Relaxed structures: Y2TaNbO8

One point defect at a time was put into Y2TaNbO8: Y vacancy (site 2 of 2); O interstitial. The perfect cell has 24 atoms. Its lattice was held, and the atoms relaxed.

A neutral O interstitial in Y2TaNbO8 (C2), 24-atom cell, relaxed in PBEsol (VASP):
25
Lattice="-0.1619 -5.4498 -3.8216 -0.1619 5.4498 -3.8216 6.9591 0 0.0372" pbc="T T T"
O 3.291 -0.233 -5.844
Ta 1.614 1.042 -5.708
Y 5.01 1.497 -5.682
O 6.708 -0.238 -5.516
O 3.609 -3.102 -5.399
O 0.125 2.179 -4.807
O 1.279 -2.159 -4.371
O 4.767 3.241 -4.17
O 5.157 -5.046 -3.889
O 1.751 0.355 -3.875
Y 3.311 -1.371 -3.809
Nb -0.152 -1.117 -3.789
Nb 3.352 4.379 -3.824
O 1.581 -5.105 -3.712
O 4.997 0.391 -3.662
Y -0.132 4.165 -3.702
O 5.338 -2.211 -3.54
O 1.979 3.232 -3.424
O 0.315 -3.093 -2.451
O 3.042 -3.073 -2.188
O 6.56 2.336 -2.211
O -0.007 -0.342 -2.022
Ta 5.161 1.139 -1.876
Y 1.696 1.467 -1.913
O 3.398 -0.292 -1.758
